Relaxed structures: HfTi3O8

In HfTi3O8, every Ti atom was replaced by Si or Sn. Each began in the structure of HfTi3O8, and the atoms and the lattice relaxed within its symmetry.

HfSn3O8 (P2/m), relaxed in PBEsol (VASP):
{"group": "P2/m", "cell": {"a": 4.791, "b": 3.206, "c": 9.578, "beta": 90.21}, "sites": [["Hf", "1d", 0.5, 0, 0], ["O", "2m", 0.1943, 0, 0.1535], ["O", "2m", 0.1943, 0, 0.6517], ["O", "2n", 0.3056, 0.5, 0.9035], ["O", "2n", 0.3074, 0.5, 0.4023], ["Sn", "1g", 0.5, 0, 0.5], ["Sn", "2n", 0.0015, 0.5, 0.7491]]}

HfSn3O8 (P2/m), held on the lattice of HfTi3O8, relaxed in PBEsol (VASP):
{"group": "P2/m", "cell": {"a": 4.639, "b": 3.019, "c": 9.286, "beta": 90.12}, "sites": [["Hf", "1d", 0.5, 0, 0], ["O", "2m", 0.15, 0, 0.6266], ["O", "2m", 0.1584, 0, 0.1346], ["O", "2n", 0.338, 0.5, 0.8826], ["O", "2n", 0.3531, 0.5, 0.3779], ["Sn", "1g", 0.5, 0, 0.5], ["Sn", "2n", 0.0011, 0.5, 0.7475]]}
